Monoclinic VTaNbO6 from first principles

This crystal was derived from TiTaNbO6 (C2/m; itself made from Ta2TiO6 by substitution) by replacing Ti by V.

Method
PBEsol: plane-wave DFT, gave the structure
SevenNet-0: machine-learned potential, relaxed for itself
HSE03: hybrid DFT, at the PBEsol geometry

Computing times, on virtual CPUs of a shared Intel Xeon (Granite Rapids) server
Method | k-points | One run
PBEsol | 6×6×5 | 3 min on 4 CPUs
HSE03 | 3×3×3 | 2 min on 8 CPUs
SevenNet-0 | n/a | under 1 s on 1 CPU
One run is the wall time to compute the 18-atom cell from scratch, at fixed geometry with those k-points, plus any analysis of its bands, orbitals and charges, which differs between methods.

A machine-learned potential finds that this structure, once disturbed, distorts and gains at least 7 meV per atom. The density of states is a broadened average over interpolated bands, and can be 20% or more from the value at the Fermi level itself. PBEsol often misses the gap of magnetic compounds like this one. The spins were started parallel, and another order may lie lower.

Structure
{"space_group": "C2/m (No. 12)", "abc_angstrom": [8.926, 6.784, 7.306], "angles": [90, 114.52, 90], "sites": [["O", "4i", 0.2327, 0, 0.0369], ["O", "4i", 0.5673, 0, 0.3627], ["O", "4i", 0.1011, 0, 0.299], ["O", "8j", 0.3366, 0.298, 0.3355], ["O", "4g", 0, 0.2916, 0], ["V", "4i", 0.3446, 0, 0.3438], ["Nb", "4i", 0.666, 0, 0.1699], ["Ta", "2c", 0, 0, 0.5], ["Ta", "2a", 0, 0, 0]]}

Properties
Property | Method and value
Formation energy (eV/atom) | PBEsol gives −2.631
Spin moment per atom (μB) | PBEsol gives 0.27, HSE03 gives 0.33
Volume per atom (Å³) | PBEsol gives 11.18, SevenNet-0 gives 12.07
Bulk modulus (GPa) | SevenNet-0 gives 166
Density of states within 0.4 eV of E_F (states/eV per atom) | PBEsol gives 0.40

It has no band gap in PBEsol, and the states at the Fermi level are mainly V d and Nb d.

Stability
At 0 K, SevenNet-0 finds it unstable, with imaginary vibration at the zone centre (down to 28i cm⁻¹).